Relaxed structures: Ge5SiN8

In Ge5SiN8, one N atom in 16 (next to 4 Ge) was replaced by C or S. All runs used one cell of 28 atoms, in which the atoms and the lattice relaxed.

C substituting for N (next to 4 Ge) in Ge5SiN8 (F-43m), 1 in 16, spin-polarized, relaxed in PBEsol (GPAW):
28
Lattice="4.1084 -4.1084 -0.0168 -4.0797 -4.0797 0 0.0168 -0.0168 -8.2112" pbc="T T T"
Si 0.037 -4.117 -8.206
N 0.987 -7.227 -7.251
N 3.148 -5.067 -7.251
N -1.01 -5.155 -7.15
N 1.075 -3.07 -7.15
Ge 3.09 -3.09 -7.191
Ge 1.027 -1.027 -7.182
Ge 2.074 -6.154 -6.161
N 3.06 -3.06 -5.175
N 1.069 -1.069 -5.17
Ge -0.991 -5.123 -5.143
N 0.984 -5.063 -5.078
N -0.936 -3.143 -5.067
Ge 1.043 -3.089 -5.143
Si 4.116 -4.116 -4.13
N -0.915 -5.06 -3.174
N 0.98 -3.165 -3.174
Ge 1.054 -5.134 -3.113
Ge -1.001 -3.079 -3.086
N -3.019 -3.034 -3.061
N -1.046 -1.061 -3.061
Ge 2.066 -2.066 -2.085
N 1.078 -5.158 -1.076
N -1.027 -3.053 -1.056
Ge 1.035 -7.161 -1.032
Ge 3.081 -5.115 -1.032
N 3.144 -3.144 -0.97
C 0.977 -0.977 -0.963

S substituting for N (next to 4 Ge) in Ge5SiN8 (F-43m), 1 in 16, relaxed in PBEsol (GPAW):
28
Lattice="4.1328 -4.1328 0.0083 -4.1533 -4.1533 0 -0.0085 0.0085 -8.309" pbc="T T T"
Si -0.072 -4.082 -8.253
N 0.918 -7.29 -7.308
N 3.137 -5.071 -7.308
N -1.113 -5.174 -7.192
Ge 3.057 -3.057 -7.235
N 1.021 -3.04 -7.192
Ge 0.976 -0.976 -7.097
Ge -2.075 -2.078 -6.234
Ge -1.038 -5.149 -5.202
N 0.961 -5.114 -5.166
Ge 0.996 -3.115 -5.202
N 3.043 -3.043 -5.213
N 1.038 -1.038 -5.152
N -0.993 -3.16 -5.122
Si 4.09 -4.09 -4.095
Ge 1.032 -5.185 -3.202
N -0.924 -5.078 -3.241
N 0.925 -3.23 -3.241
N 1.033 -7.177 -3.059
N 3.024 -5.186 -3.059
Ge -1.058 -3.095 -3.096
Ge 2.428 -2.428 -2.449
S 1.131 -1.131 -1.105
Ge 1.004 -7.124 -0.973
Ge 2.971 -5.157 -0.973
N 0.993 -5.146 -1.028
N -1.118 -3.035 -1.029
N 3.219 -3.219 -0.911
